Orthorhombic TiCoCu2Al2 from first principles

TiCoCu2Al2 was modelled from TiCoPt2Al2 (Amm2; itself made from TiAl2 by substitution) by replacing Pt by Cu.

The DFT code relaxed the cell in PBE, with the DFT code's soft PAW datasets, plane waves to 420 eV, Gaussian smearing of 0.1 eV. A copy was also relaxed with the machine-learned potential PET-OMat-S.

Computing times, on virtual CPUs of a shared Intel Xeon (Granite Rapids) server
Method | k-points | One run
PBE | 10×11×11 | 2.3 min on 2 CPUs
r2SCAN | 10×11×11 | 4 min on 1 CPU
PET-OMat-S | n/a | under 1 s on 1 CPU
One run is the wall time to compute the 6-atom cell from scratch, at fixed geometry with those k-points, plus any analysis of its bands, orbitals and charges, which differs between methods.

The cell's proportions changed by 22% as it relaxed. The properties listed below are for a state with no moment on Co. The density of states is a broadened average over interpolated bands, and can be 20% or more from the value at the Fermi level itself.

data_TiCoCu2Al2
_symmetry_space_group_name_H-M 'Amm2'
_symmetry_Int_Tables_number 38
_cell_length_a 4.145
_cell_length_b 4.026
_cell_length_c 9.562
_cell_angle_alpha 90
_cell_angle_beta 90
_cell_angle_gamma 90
loop_
_atom_site_label
_atom_site_fract_x
_atom_site_fract_y
_atom_site_fract_z
Al1 0 0 0.5093
Al2 0.5 0 0.0149
Ti1 0 0 0.8187
Co1 0 0 0.1556
Cu1 0.5 0 0.6692
Cu2 0.5 0 0.3324

At 0 K, PET-OMat-S finds it unstable, with imaginary vibration in a supercell of 48 atoms (down to 38i cm⁻¹).

Property | PBE | PET-OMat-S
Formation energy (eV/atom) | −0.272 | −0.273
Volume per atom (Å³) | 13.30 | 13.22
Bulk modulus (GPa) | n/a | 133
Density of states at E_F (states/eV per atom) | 0.54 | n/a

It has no band gap in PBE, and the states at the Fermi level are mainly Ti d and Co d. The force field EAM has no result, as it relaxes the crystal to another structure.